Relaxed structures: Ba2LaFeO6

In Ba2LaFeO6, one Ba atom in 8 was replaced by K or Rb. All runs used one cell of 40 atoms, in which the atoms and the lattice relaxed.

Ba2LaFeO6 (Fm-3m), spin-polarized, not the ground state, relaxed in r2SCAN:
{"group": "Fm-3m", "cell": {"a": 8.391}, "sites": [["Ba", "8c", 0.25, 0.25, 0.25], ["Fe", "4b", 0, 0, 0.5], ["La", "4a", 0, 0, 0], ["O", "24e", 0, 0, 0.278]]}

Ba2LaFeO6 (Fm-3m), spin-polarized, not the ground state, relaxed in r2SCAN+rVV10:
{"group": "Fm-3m", "cell": {"a": 8.362}, "sites": [["Ba", "8c", 0.25, 0.25, 0.25], ["Fe", "4b", 0, 0, 0.5], ["La", "4a", 0, 0, 0], ["O", "24e", 0, 0, 0.2779]]}

Ba2LaFeO6 (Fm-3m), spin-polarized, not the ground state, relaxed in r2SCANh:
{"group": "Fm-3m", "cell": {"a": 8.373}, "sites": [["Ba", "8c", 0.25, 0.25, 0.25], ["Fe", "4b", 0, 0, 0.5], ["La", "4a", 0, 0, 0], ["O", "24e", 0, 0, 0.2782]]}

K substituting for Ba in Ba2LaFeO6 (Fm-3m), 1 in 8, spin-polarized, not the ground state, relaxed in r2SCAN:
{"group": "P-43m", "cell": {"a": 8.389}, "sites": [["Ba", "1b", 0.5, 0.5, 0.5], ["Ba", "3c", 0, 0.5, 0.5], ["Ba", "3d", 0, 0, 0.5], ["Fe", "4e", 0.252, 0.252, 0.252], ["K", "1a", 0, 0, 0], ["La", "4e", 0.2457, 0.2457, 0.7543], ["O", "12i", 0.0315, 0.2548, 0.2548], ["O", "12i", 0.2519, 0.2519, 0.4746]]}

K substituting for Ba in Ba2LaFeO6 (Fm-3m), 1 in 8, spin-polarized, not the ground state, relaxed in PBEsol:
{"group": "P-43m", "cell": {"a": 8.326}, "sites": [["Ba", "1b", 0.5, 0.5, 0.5], ["Ba", "3c", 0, 0.5, 0.5], ["Ba", "3d", 0, 0, 0.5], ["Fe", "4e", 0.252, 0.252, 0.252], ["K", "1a", 0, 0, 0], ["La", "4e", 0.2461, 0.2461, 0.7539], ["O", "12i", 0.031, 0.2553, 0.2553], ["O", "12i", 0.2522, 0.2522, 0.4753]]}

K substituting for Ba in Ba2LaFeO6 (Fm-3m), 1 in 8, spin-polarized, not the ground state, relaxed in r2SCAN+rVV10:
{"group": "P-43m", "cell": {"a": 8.358}, "sites": [["Ba", "1b", 0.5, 0.5, 0.5], ["Ba", "3c", 0, 0.5, 0.5], ["Ba", "3d", 0, 0, 0.5], ["Fe", "4e", 0.252, 0.252, 0.252], ["K", "1a", 0, 0, 0], ["La", "4e", 0.2456, 0.2456, 0.7544], ["O", "12i", 0.0314, 0.2548, 0.2548], ["O", "12i", 0.2519, 0.2519, 0.4747]]}

K substituting for Ba in Ba2LaFeO6 (Fm-3m), 1 in 8, spin-polarized, not the ground state, relaxed in r2SCANh:
{"group": "P-43m", "cell": {"a": 8.37}, "sites": [["Ba", "1b", 0.5, 0.5, 0.5], ["Ba", "3c", 0, 0.5, 0.5], ["Ba", "3d", 0, 0, 0.5], ["Fe", "4e", 0.2521, 0.2521, 0.2521], ["K", "1a", 0, 0, 0], ["La", "4e", 0.2457, 0.2457, 0.7543], ["O", "12i", 0.0317, 0.2547, 0.2547], ["O", "12i", 0.2518, 0.2518, 0.4743]]}

Rb substituting for Ba in Ba2LaFeO6 (Fm-3m), 1 in 8, spin-polarized, not the ground state, relaxed in r2SCAN:
{"group": "P-43m", "cell": {"a": 8.396}, "sites": [["Ba", "1b", 0.5, 0.5, 0.5], ["Ba", "3c", 0, 0.5, 0.5], ["Ba", "3d", 0, 0, 0.5], ["Fe", "4e", 0.2526, 0.2526, 0.2526], ["La", "4e", 0.2458, 0.2458, 0.7542], ["O", "12i", 0.032, 0.2561, 0.2561], ["O", "12i", 0.2524, 0.2524, 0.475], ["Rb", "1a", 0, 0, 0]]}

Rb substituting for Ba in Ba2LaFeO6 (Fm-3m), 1 in 8, spin-polarized, not the ground state, relaxed in PBEsol:
{"group": "P-43m", "cell": {"a": 8.332}, "sites": [["Ba", "1b", 0.5, 0.5, 0.5], ["Ba", "3c", 0, 0.5, 0.5], ["Ba", "3d", 0, 0, 0.5], ["Fe", "4e", 0.2526, 0.2526, 0.2526], ["La", "4e", 0.2461, 0.2461, 0.7539], ["O", "12i", 0.0315, 0.2565, 0.2565], ["O", "12i", 0.2527, 0.2527, 0.4758], ["Rb", "1a", 0, 0, 0]]}

Rb substituting for Ba in Ba2LaFeO6 (Fm-3m), 1 in 8, spin-polarized, not the ground state, relaxed in r2SCAN+rVV10:
{"group": "P-43m", "cell": {"a": 8.366}, "sites": [["Ba", "1b", 0.5, 0.5, 0.5], ["Ba", "3c", 0, 0.5, 0.5], ["Ba", "3d", 0, 0, 0.5], ["Fe", "4e", 0.2527, 0.2527, 0.2527], ["La", "4e", 0.2457, 0.2457, 0.7543], ["O", "12i", 0.032, 0.2561, 0.2561], ["O", "12i", 0.2525, 0.2525, 0.4752], ["Rb", "1a", 0, 0, 0]]}
